Hexagonal Mo3AgS3 from first principles

The starting structure is that of Mo3AgSe3 (P6_3/m), with Se replaced by S.

How was it computed?
LDA: plane-wave DFT (VASP), gave the structure
PET-MAD-S 1.6: machine-learned potential, relaxed for itself

Computing times, on virtual CPUs of a shared server
Method | k-points | One run
LDA (VASP) | 5×5×7 | 4.4 min on 1 CPU
SCAN (VASP) | 5×5×7 | 5.2 min on 2 CPUs
PET-MAD-S 1.6 | n/a | under 1 s on 1 CPU
One run is the wall time to compute the 14-atom cell from scratch, at fixed geometry with those k-points, plus any analysis of its bands, orbitals and charges, which differs between methods.

A machine-learned potential finds that this structure, once disturbed, distorts and gains at least 40 meV per atom. The formation energy's elemental references include the S8 molecule.

Where are the atoms?
The crystal is hexagonal (P63/m). Its primitive cell in POSCAR format:
Mo3AgS3
1.0
7.8246 0 0
-3.9123 6.7763 0
0 0 4.3849
S Mo Ag
6 6 2
Direct
0.2843 0.8814 0.75
0.5971 0.7157 0.75
0.1186 0.4029 0.75
0.7157 0.1186 0.25
0.4029 0.2843 0.25
0.8814 0.5971 0.25
0.9331 0.7774 0.75
0.8442 0.0669 0.75
0.2226 0.1558 0.75
0.0669 0.2226 0.25
0.1558 0.9331 0.25
0.7774 0.8442 0.25
0.6667 0.3333 0.75
0.3333 0.6667 0.25

What does the calculation predict?
Property | Method and value
Formation energy (eV/atom) | LDA gives −0.529, PET-MAD-S 1.6 gives −0.528
Volume per atom (Å³) | LDA gives 16.61, PET-MAD-S 1.6 gives 18.22

It has no band gap in LDA.

What is known of its stability?
At 0 K, PET-MAD-S 1.6 finds it unstable against strain.